Relaxed structures: CsIn3

The amount of Ge in CsIn3 was varied, by putting it in place of one In atom (5-fold site) in cells of 24 and 12 atoms. In each cell the atoms and the lattice relaxed.

CsIn3 (I-4m2), relaxed in r2SCAN (our DFT code):
{"group": "I-4m2", "cell": {"a": 7.126, "c": 16.917}, "sites": [["Cs", "2a", 0, 0, 0], ["Cs", "4f", 0, 0.5, 0.127], ["In", "2b", 0, 0, 0.5], ["In", "8i", 0, 0.2062, 0.7787], ["In", "8i", 0, 0.3036, 0.609]]}

CsIn3 (I-4m2), relaxed in r2SCAN+D3(BJ)-ATM (our DFT code):
{"group": "I-4m2", "cell": {"a": 7.081, "c": 16.828}, "sites": [["Cs", "2a", 0, 0, 0], ["Cs", "4f", 0, 0.5, 0.1271], ["In", "2b", 0, 0, 0.5], ["In", "8i", 0, 0.206, 0.779], ["In", "8i", 0, 0.3032, 0.6088]]}

CsIn3 (I-4m2), relaxed in LDA (CP2K):
{"group": "I-4m2", "cell": {"a": 6.958, "c": 16.56}, "sites": [["Cs", "2a", 0, 0, 0], ["Cs", "4f", 0, 0.5, 0.1265], ["In", "2b", 0, 0, 0.5], ["In", "8i", 0, 0.2057, 0.7799], ["In", "8i", 0, 0.3016, 0.6091]]}

Ge substituting for In (5-fold site) in CsIn3 (I-4m2), 5.56% Ge, relaxed in r2SCAN (our DFT code):
24
Lattice="3.5858 -3.5357 -8.4269 3.5544 -3.5499 8.42 -7.1316 -7.0769 0.0188" pbc="T T T"
In -3.555 -9.146 -4.718
In 3.566 -4.996 -4.697
In -1.45 -7.079 -3.721
In 1.504 -7.069 -3.695
Cs 0.049 -10.624 -2.127
Cs -0.042 -3.559 -2.133
Ge -3.572 -5.762 -1.94
In 3.572 -8.477 -1.761
In -3.556 -8.435 -1.844
In 3.588 -5.674 -1.79
In -3.572 -3.706 -0.095
In -3.574 -10.562 0.041
Cs -7.076 -7.063 0.012
Cs -0.049 -7.059 0.015
In -1.377 -10.571 1.843
In 1.426 -10.63 1.799
In -1.432 -3.597 1.828
In 1.376 -3.517 1.85
Cs 3.579 -7.072 2.14
Cs -3.575 -7.069 2.153
In 0.025 -8.529 3.781
In 0.008 -5.604 3.772
In -2.102 -10.622 4.72
In 2.071 -3.522 4.739

Ge substituting for In (5-fold site) in CsIn3 (I-4m2), 5.56% Ge, relaxed in PBEsol (our DFT code):
24
Lattice="3.5386 -3.4961 -8.3537 3.5069 -3.508 8.3457 -7.0362 -6.9945 0.018" pbc="T T T"
In -3.503 -9.04 -4.692
In 3.514 -4.937 -4.676
In -1.426 -6.996 -3.668
In 1.483 -6.991 -3.639
Cs 0.049 -10.499 -2.1
Cs -0.041 -3.517 -2.107
Ge -3.512 -5.696 -1.939
In -3.517 -8.364 -1.827
In 3.538 -5.594 -1.779
In 3.532 -8.388 -1.734
In -3.522 -3.685 -0.111
In -3.531 -10.446 0.047
Cs -6.982 -6.977 0.012
Cs -0.05 -6.97 0.017
In -1.361 -10.451 1.821
In 1.438 -10.493 1.783
In -1.443 -3.55 1.817
In 1.358 -3.481 1.835
Cs -3.531 -6.987 2.126
Cs 3.534 -6.977 2.114
In 0.029 -8.425 3.714
In 0.006 -5.538 3.729
In -2.076 -10.495 4.689
In 2.046 -3.48 4.714

Ge substituting for In (5-fold site) in CsIn3 (I-4m2), 5.56% Ge, relaxed in r2SCAN+D3(BJ)-ATM (our DFT code):
24
Lattice="3.5696 -3.5138 -8.3904 3.5236 -3.5255 8.3763 -7.0832 -7.029 0.024" pbc="T T T"
In -3.534 -9.086 -4.703
In 3.536 -4.963 -4.685
In -1.433 -7.04 -3.695
In 1.496 -7.031 -3.676
Cs 0.05 -10.549 -2.11
Cs -0.042 -3.534 -2.133
Ge -3.539 -5.716 -1.933
In -3.539 -8.382 -1.836
In 3.555 -8.424 -1.751
In 3.562 -5.632 -1.784
In -3.552 -3.689 -0.093
In -3.556 -10.487 0.041
Cs -7.015 -7.017 0.016
Cs -0.053 -7.006 0.012
In 1.424 -10.555 1.79
In -1.375 -10.503 1.832
In -1.429 -3.58 1.818
In 1.366 -3.493 1.839
Cs 3.557 -7.029 2.118
Cs -3.547 -7.04 2.172
In 0.034 -8.469 3.747
In 0.018 -5.567 3.751
In -2.095 -10.535 4.699
In 2.057 -3.484 4.721

Ge substituting for In (5-fold site) in CsIn3 (I-4m2), 5.56% Ge, relaxed in HSE06 (our DFT code):
24
Lattice="3.6177 -3.5575 -8.4699 3.5655 -3.5638 8.4509 -7.146 -7.0837 0.0244" pbc="T T T"
In -3.545 -9.165 -4.729
In 3.598 -5.02 -4.718
In -1.434 -7.092 -3.75
In 1.533 -7.099 -3.727
Cs 0.068 -10.655 -2.132
Cs -0.036 -3.569 -2.139
Ge -3.57 -5.79 -1.96
In -3.542 -8.465 -1.854
In 3.604 -8.515 -1.774
In 3.612 -5.705 -1.799
In -3.59 -3.729 -0.101
In -3.573 -10.59 0.047
Cs -7.087 -7.07 0.02
Cs -0.028 -7.078 0.011
In 1.448 -10.667 1.794
In -1.36 -10.58 1.845
In -1.44 -3.609 1.83
In 1.375 -3.525 1.854
Cs 3.612 -7.087 2.147
Cs -3.573 -7.081 2.165
In 0.041 -8.548 3.8
In 0.016 -5.613 3.794
In -2.093 -10.645 4.73
In 2.08 -3.527 4.754

Ge substituting for In (5-fold site) in CsIn3 (I-4m2), 5.56% Ge, relaxed in LDA (CP2K):
24
Lattice="3.5077 -3.4606 -8.2603 3.4633 -3.4574 8.2406 -6.9569 -6.9038 0.0171" pbc="T T T"
In -3.481 -8.928 -4.641
In 3.457 -4.88 -4.636
In -1.401 -6.931 -3.629
In 1.471 -6.922 -3.598
Cs 0.044 -10.352 -2.054
Cs -0.036 -3.464 -2.101
Ge -3.455 -5.611 -1.93
In -3.491 -8.244 -1.812
In 3.498 -5.526 -1.766
In 3.506 -8.291 -1.718
In -3.481 -3.652 -0.105
In -3.499 -10.307 0.035
Cs -6.885 -6.891 0.01
Cs -0.059 -6.864 0.01
In 1.429 -10.368 1.751
In -1.343 -10.321 1.778
In -1.43 -3.523 1.797
In 1.338 -3.432 1.808
Cs 3.498 -6.895 2.058
Cs -3.486 -6.946 2.154
In 0.055 -8.316 3.642
In 0.028 -5.466 3.687
In -2.058 -10.316 4.612
In 2.022 -3.402 4.654

Ge substituting for In (5-fold site) in CsIn3 (I-4m2), 11.1% Ge, relaxed in r2SCAN (our DFT code):
12
Lattice="7.219 -0.0014 -0.0019 0.0014 -7.0316 0.0111 -3.6064 -3.5018 -8.337" pbc="T T T"
In -2.202 -7.019 -6.544
In 2.208 -7.02 -6.546
Cs 0.003 -3.517 -6.221
In 3.613 -4.937 -4.608
In 3.611 -2.028 -4.641
In -1.498 -6.988 -3.638
In 1.503 -6.988 -3.64
Cs 0 -3.521 -2.103
Ge 3.611 -5.709 -1.877
In 3.61 -1.351 -1.771
In 3.609 -3.631 -0.051
Cs 0.002 -6.997 0.011

Ge substituting for In (5-fold site) in CsIn3 (I-4m2), 11.1% Ge, relaxed in PBEsol (our DFT code):
12
Lattice="7.0567 -0.0012 -0.0014 0.0011 -6.9776 -0.002 -3.5261 -3.4905 -8.3011" pbc="T T T"
Cs 3.532 -10.411 -8.298
In -2.123 -6.963 -6.515
In 2.127 -6.964 -6.516
Cs 0.002 -3.503 -6.195
In 3.531 -4.901 -4.626
In 3.53 -2.017 -4.625
In -1.461 -6.943 -3.621
In 1.465 -6.944 -3.622
Cs 0 -3.49 -2.085
Ge 3.53 -5.673 -1.892
In 3.529 -1.366 -1.747
In 3.527 -3.64 -0.084

Ge substituting for In (5-fold site) in CsIn3 (I-4m2), 11.1% Ge, relaxed in r2SCAN+D3(BJ)-ATM (our DFT code):
12
Lattice="7.1726 -0.0006 -0.0004 0.0006 -6.9867 0.0134 -3.5853 -3.4771 -8.2867" pbc="T T T"
In -2.185 -6.972 -6.504
In 2.187 -6.972 -6.505
Cs 0.001 -3.493 -6.18
In 3.587 -4.904 -4.587
In 3.587 -2.014 -4.619
In -1.487 -6.945 -3.607
In 1.489 -6.945 -3.607
Cs 0 -3.495 -2.089
Ge 3.587 -5.666 -1.861
In 3.587 -1.343 -1.755
In 3.586 -3.607 -0.051
Cs 0.001 -6.952 0.011

Ge substituting for In (5-fold site) in CsIn3 (I-4m2), 11.1% Ge, relaxed in HSE06 (our DFT code):
12
Lattice="7.1548 -0.0007 -0.0017 0.0007 -7.0111 -0.0094 -3.575 -3.5165 -8.5157" pbc="T T T"
Cs 3.581 -10.484 -8.519
In -2.149 -7.012 -6.657
In 2.153 -7.013 -6.658
Cs 0.002 -3.526 -6.343
In 3.58 -4.94 -4.705
In 3.579 -2.032 -4.734
In -1.479 -6.982 -3.736
In 1.483 -6.983 -3.737
Cs 0 -3.516 -2.168
Ge 3.579 -5.676 -1.973
In 3.579 -1.366 -1.849
In 3.577 -3.64 -0.081

Ge substituting for In (5-fold site) in CsIn3 (I-4m2), 11.1% Ge, relaxed in LDA (CP2K):
12
Lattice="6.9792 0.0019 0.0023 -0.0018 -6.8791 -0.0048 -3.4931 -3.4462 -8.2105" pbc="T T T"
Cs 3.483 -10.271 -8.208
In -2.103 -6.873 -6.445
In 2.097 -6.872 -6.443
Cs -0.004 -3.46 -6.123
In 3.486 -4.836 -4.58
In 3.487 -1.994 -4.57
In -1.447 -6.851 -3.586
In 1.439 -6.85 -3.584
Cs 0.001 -3.439 -2.067
Ge 3.486 -5.578 -1.871
In 3.489 -1.336 -1.722
In 3.491 -3.581 -0.08
